Relaxed structures: Nb3Ag2

Films of Nb3Ag2 with (110) faces were cut to different thicknesses. Each has the bulk's composition, and bare surfaces. The in-plane lattice was held at the bulk's, and all atoms relaxed.

Nb3Ag2 (I4/mmm), relaxed in PBEsol:
{"group": "I4/mmm", "cell": {"a": 3.348, "c": 15.346}, "sites": [["Ag", "4e", 0, 0, 0.2027], ["Nb", "2a", 0, 0, 0], ["Nb", "4e", 0, 0, 0.4034]]}

Nb3Ag2 (I4/mmm), relaxed in r2SCAN+D3(BJ):
{"group": "I4/mmm", "cell": {"a": 3.356, "c": 15.401}, "sites": [["Ag", "4e", 0, 0, 0.2029], ["Nb", "2a", 0, 0, 0], ["Nb", "4e", 0, 0, 0.4034]]}

The (110) surface of Nb3Ag2 (I4/mmm), 4.7 Å film, relaxed in r2SCAN:
10
Lattice="4.7744 0 0 -2.3872 7.7583 0 0 0 15.3674" pbc="T T F"
Ag 2.387 3.19 6.311
Ag 0 4.569 6.311
Nb 2.387 0 6.508
Nb 0 1.495 6.766
Nb 2.387 6.264 6.766
Nb 2.387 1.495 8.601
Nb 0 6.264 8.601
Nb 0 0 8.86
Ag 0 3.19 9.056
Ag 2.387 4.569 9.056

The (110) surface of Nb3Ag2 (I4/mmm), 4.7 Å film, relaxed in PBEsol:
10
Lattice="4.7349 0 0 -2.3674 7.6729 0 0 0 15.3674" pbc="T T F"
Ag 2.367 3.141 6.377
Ag 0 4.532 6.377
Nb 2.367 0 6.541
Nb 0 1.479 6.727
Nb 2.367 6.194 6.727
Nb 2.367 1.479 8.64
Nb 0 6.194 8.64
Nb 0 0 8.827
Ag 0 3.141 8.991
Ag 2.367 4.532 8.991

The (110) surface of Nb3Ag2 (I4/mmm), 4.7 Å film, relaxed in r2SCAN+D3(BJ):
10
Lattice="4.7466 0 0 -2.3733 7.7005 0 0 0 15.3674" pbc="T T F"
Ag 2.373 3.164 6.297
Ag 0 4.536 6.297
Nb 2.373 0 6.507
Nb 0 1.494 6.76
Nb 2.373 6.207 6.76
Nb 2.373 1.494 8.608
Nb 0 6.207 8.608
Nb 0 0 8.86
Ag 0 3.164 9.071
Ag 2.373 4.536 9.071

The (110) surface of Nb3Ag2 (I4/mmm), 7.1 Å film, relaxed in r2SCAN:
15
Lattice="4.7744 0 0 -2.3872 7.7583 0 0 0 17.7348" pbc="T T F"
Ag 2.387 3.123 6.448
Ag 0 4.635 6.448
Nb 2.387 0 6.629
Nb 0 1.383 6.578
Nb 2.387 6.376 6.578
Nb 0 0 8.867
Nb 2.387 1.546 8.867
Ag 0 3.148 8.867
Ag 2.387 4.61 8.867
Nb 0 6.212 8.867
Nb 2.387 0 11.106
Nb 0 1.383 11.157
Nb 2.387 6.376 11.157
Ag 2.387 3.123 11.287
Ag 0 4.635 11.287

The (110) surface of Nb3Ag2 (I4/mmm), 7.1 Å film, relaxed in PBEsol:
15
Lattice="4.7349 0 0 -2.3674 7.6729 0 0 0 17.7348" pbc="T T F"
Ag 2.367 3.091 6.475
Ag 0 4.582 6.475
Nb 2.367 0 6.632
Nb 0 1.386 6.592
Nb 2.367 6.287 6.592
Nb 0 0 8.867
Nb 2.367 1.534 8.867
Ag 0 3.11 8.867
Ag 2.367 4.563 8.867
Nb 0 6.139 8.867
Nb 2.367 0 11.102
Nb 0 1.386 11.142
Nb 2.367 6.287 11.142
Ag 2.367 3.091 11.26
Ag 0 4.582 11.26

The (110) surface of Nb3Ag2 (I4/mmm), 7.1 Å film, relaxed in r2SCAN+D3(BJ):
15
Lattice="4.7466 0 0 -2.3733 7.7005 0 0 0 17.7348" pbc="T T F"
Ag 2.373 3.105 6.447
Ag 0 4.595 6.447
Nb 2.373 0 6.621
Nb 0 1.383 6.57
Nb 2.373 6.317 6.57
Nb 0 0 8.867
Nb 2.373 1.539 8.867
Ag 0 3.125 8.867
Ag 2.373 4.575 8.867
Nb 0 6.161 8.867
Nb 2.373 0 11.114
Nb 0 1.383 11.165
Nb 2.373 6.317 11.165
Ag 2.373 3.105 11.287
Ag 0 4.595 11.287

The (110) surface of Nb3Ag2 (I4/mmm), 9.5 Å film, relaxed in r2SCAN:
20
Lattice="4.7744 0 0 -2.3872 7.7583 0 0 0 20.1021" pbc="T T F"
Ag 2.387 3.131 6.425
Ag 0 4.627 6.425
Nb 2.387 0 6.617
Nb 0 1.395 6.581
Nb 2.387 6.363 6.581
Nb 2.387 1.524 8.804
Nb 0 6.234 8.804
Nb 0 0 8.905
Ag 0 3.141 8.866
Ag 2.387 4.618 8.866
Nb 2.387 0 11.197
Ag 2.387 3.141 11.236
Ag 0 4.618 11.236
Nb 0 1.524 11.299
Nb 2.387 6.234 11.299
Nb 0 0 13.485
Nb 2.387 1.395 13.521
Nb 0 6.363 13.521
Ag 0 3.131 13.677
Ag 2.387 4.627 13.677

The (110) surface of Nb3Ag2 (I4/mmm), 9.5 Å film, relaxed in PBEsol:
20
Lattice="4.7349 0 0 -2.3674 7.6729 0 0 0 20.1021" pbc="T T F"
Ag 2.367 3.095 6.464
Ag 0 4.578 6.464
Nb 2.367 0 6.634
Nb 0 1.395 6.602
Nb 2.367 6.278 6.602
Nb 2.367 1.513 8.825
Nb 0 6.16 8.825
Nb 0 0 8.91
Ag 0 3.105 8.874
Ag 2.367 4.568 8.874
Nb 2.367 0 11.192
Ag 2.367 3.105 11.228
Ag 0 4.568 11.228
Nb 0 1.513 11.277
Nb 2.367 6.16 11.277
Nb 0 0 13.468
Nb 2.367 1.395 13.501
Nb 0 6.278 13.501
Ag 0 3.095 13.639
Ag 2.367 4.578 13.639

The (110) surface of Nb3Ag2 (I4/mmm), 9.5 Å film, relaxed in r2SCAN+D3(BJ):
20
Lattice="4.7466 0 0 -2.3733 7.7005 0 0 0 20.1021" pbc="T T F"
Ag 2.373 3.111 6.431
Ag 0 4.589 6.431
Nb 2.373 0 6.616
Nb 0 1.394 6.577
Nb 2.373 6.307 6.577
Nb 2.373 1.517 8.814
Nb 0 6.183 8.814
Nb 0 0 8.905
Ag 0 3.12 8.869
Ag 2.373 4.58 8.869
Nb 2.373 0 11.197
Ag 2.373 3.12 11.234
Ag 0 4.58 11.234
Nb 0 1.517 11.289
Nb 2.373 6.183 11.289
Nb 0 0 13.486
Nb 2.373 1.394 13.525
Nb 0 6.307 13.525
Ag 0 3.111 13.671
Ag 2.373 4.589 13.671
